Relaxed structures: Ag4ClI3

One point defect at a time was put into Ag4ClI3: Ag vacancy (site 1 of 4); Cl-on-I antisite (site 2 of 3). The perfect cell has 32 atoms. Its lattice was held, and the atoms relaxed.

A neutral Ag vacancy (site 1 of 4) in Ag4ClI3 (P3m1), 32-atom cell, spin-polarized, relaxed in PBE+D3(BJ) (VASP):
{"group": "P3m1", "cell": {"a": 8.802, "c": 13.99}, "sites": [["Ag", "1a", 0, 0, 0.8233], ["Ag", "1b", "1/3", "2/3", 0.4229], ["Ag", "1c", "2/3", "1/3", 0.9544], ["Ag", "3d", 0.0004, 0.5002, 0.8295], ["Ag", "3d", 0.1675, 0.335, 0.9506], ["Ag", "3d", 0.3223, 0.1612, 0.4224], ["Ag", "3d", 0.5078, 0.0157, 0.3015], ["Cl", "1a", 0, 0, 0.0119], ["Cl", "3d", 0.0003, 0.5002, 0.0176], ["I", "1a", 0, 0, 0.5166], ["I", "1b", "1/3", "2/3", 0.2205], ["I", "1c", "2/3", "1/3", 0.7432], ["I", "3d", 0.1679, 0.3358, 0.7406], ["I", "3d", 0.3077, 0.1539, 0.223], ["I", "3d", 0.5011, 0.0022, 0.5137]]}

A neutral Cl-on-I antisite (site 2 of 3) in Ag4ClI3 (P3m1), 32-atom cell, relaxed in PBE+D3(BJ) (VASP) (doubtful: a reported test of magnetic order or of stability may not show what is said of it):
{"group": "P3m1", "cell": {"a": 8.802, "c": 13.99}, "sites": [["Ag", "1a", 0, 0, 0.0265], ["Ag", "1b", "1/3", "2/3", 0.3034], ["Ag", "1b", "1/3", "2/3", 0.8263], ["Ag", "1c", "2/3", "1/3", 0.4235], ["Ag", "3d", 0.1663, 0.3327, 0.4167], ["Ag", "3d", 0.3343, 0.1671, 0.3092], ["Ag", "3d", 0.336, 0.168, 0.8166], ["Ag", "3d", 0.5005, 0.001, 0.9442], ["Cl", "1a", 0, 0, 0.8081], ["Cl", "1b", "1/3", "2/3", 0.0121], ["Cl", "3d", 0.3429, 0.1714, 0.0105], ["I", "1b", "1/3", "2/3", 0.51], ["I", "1c", "2/3", "1/3", 0.2165], ["I", "3d", 0.003, 0.5015, 0.7345], ["I", "3d", 0.165, 0.33, 0.2108], ["I", "3d", 0.3289, 0.1645, 0.5154]]}
